Crystal record: SrCaAu2Sn2 (P-3m1)

The starting structure is a calculated one from the Alexandria database (agm004753046).

Structure relaxed by PBEsol in our DFT code. Also run on that structure: the hybrid HSE06 (our DFT code). Relaxed separately: the machine-learned potential PET-OMat-S.

Computing times, on virtual CPUs of a shared AMD EPYC server
Method | k-points | One run
PBEsol (our DFT code) | 9×9×5 | 33 s on 1 CPU
r2SCAN (VASP) | 9×9×5 | not given
HSE06 (our DFT code) | 9×9×5 | 48 s on 8 CPUs
HSE12s (our DFT code) | 9×9×5 | 54 s on 8 CPUs
PET-OMat-S | n/a | under 1 s on 1 CPU
One run is the wall time to compute the 6-atom cell from scratch, at fixed geometry with those k-points, plus any analysis of its bands, orbitals and charges, which differs between methods.

HSE06 tends to make a metal's bands too wide and its moments too large, so a GGA is often nearer to measurement. The density of states is a broadened average over interpolated bands, and can be 20% or more from the value at the Fermi level itself.

The crystal is trigonal (P-3m1). Its primitive cell in POSCAR format:
SrCaAu2Sn2
1.0
4.7767 0 0
-2.3884 4.1367 0
0 0 7.497
Ca Sr Sn Au
1 1 2 2
Direct
0 0 0.5
0 0 0
0.3333 0.6667 0.7162
0.6667 0.3333 0.2838
0.3333 0.6667 0.2978
0.6667 0.3333 0.7022

At 0 K, PBEsol finds no imaginary vibration at the zone centre.

Property | PBEsol | HSE06 | PET-OMat-S
Formation energy (eV/atom) | −0.751 | n/a | −0.718
Volume per atom (Å³) | 24.69 | n/a | 26.04
Bulk modulus (GPa) | 57 | n/a | 48
Density of states at E_F (states/eV per atom) | 0.31 | 0.24 | n/a
Shear modulus (GPa) | 35 | n/a | 28
Debye temperature from elasticity (K) | 229 | n/a | 207
Highest phonon at Γ (cm⁻¹) | 205 | n/a | 193

It has no band gap in PBEsol. It has none in HSE06 or HSE12s either.